Relaxed structures: Ti2VCN2

In Ti2VCN2, every Ti atom was replaced by Zr or Hf. Each began in the structure of Ti2VCN2, and the atoms and the lattice relaxed within its symmetry.

Ti2VCN2 (P3m1), relaxed in PBE (VASP):
{"group": "P3m1", "cell": {"a": 2.992, "c": 7.306}, "sites": [["C", "1a", 0, 0, 0.1595], ["N", "1b", "1/3", "2/3", 0.5034], ["N", "1c", "2/3", "1/3", 0.834], ["Ti", "1a", 0, 0, 0.6728], ["Ti", "1c", "2/3", "1/3", 0.327], ["V", "1b", "1/3", "2/3", 0.0032]]}

Hf2VCN2 (P3m1), held on the lattice of Ti2VCN2, relaxed in PBE (VASP):
{"group": "P3m1", "cell": {"a": 2.992, "c": 7.307}, "sites": [["C", "1a", 0, 0, 0.1453], ["Hf", "1a", 0, 0, 0.6813], ["Hf", "1c", "2/3", "1/3", 0.32], ["N", "1b", "1/3", "2/3", 0.5043], ["N", "1c", "2/3", "1/3", 0.8475], ["V", "1b", "1/3", "2/3", 0.0016]]}
